V2CoP (I-4)

The starting structure is that of Fe2NiP (I-4), with Fe replaced by V, and Ni replaced by Co.

VASP relaxed the atoms and the lattice in PBE, with PBE PAW potentials (P, V_pv, Co), a 520 eV cutoff, Gaussian smearing of 0.1 eV and 6×6×6 k-points along the computed cell's own vectors. The spins are collinear and spin–orbit coupling is left out, so no moment has an orbital part. An atom's moment is the part within a sphere round it, so the atoms' moments needn't add up to the cell's.

Computing times, on virtual CPUs of a shared server
Method | k-points | Work | Runs | Total CPU time
PBE (VASP) | 6×6×6 | 1 cell of 16 atoms, relaxed | 9 | 11 h
A total includes any relaxation, mostly from another method's geometry, and further runs for band edges, spin states, other properties or references, whose cells and meshes can differ.

The PBE formation energy is against the pure elements, each relaxed by the same method, and has no fitted corrections. In a test on known compounds, such values lay typically 0.05 eV per atom from measured enthalpies, and over 0.18 in one case of ten. It doesn't show whether the crystal is stable against other compounds.

The crystal is tetragonal, I-4 (No. 82), with a = 9.065 Å, c = 4.713 Å. These and the sites are of the conventional cell, and the computed one has 16 atoms.

Element | Site | Position | Spin moment in PBE (μB)
P | 8g | 0.5921, 0.2001, 0.0033 | 0.00
V | 8g | 0.0745, 0.1243, 0.2346 | 0.00
V | 8g | 0.0605, 0.6336, 0.0103 | 0.00
Co | 8g | 0.3688, 0.2969, 0.2508 | 0.00

Net spin moment of the 16-atom cell: PBE gives 0.00 μB
Formation energy: PBE gives −0.610 eV/atom
Volume: PBE gives 12.10 Å³ per atom

In PBE the state given has no atom with a moment of 0.1 μB or more, and no gap or one of under 0.1 eV. Its spins started with sizes of 2.5 μB on V and 2.5 μB on Co. The crystal was first relaxed from a start with parallel spins, and two other patterns of signs were then tried at that geometry. Both ended with much the same moments as the first. An order that wasn't tried may lie lower. The relaxation kept the symmetry of the atoms and their starting spins. Any distortions of under 0.02 Å were then averaged out.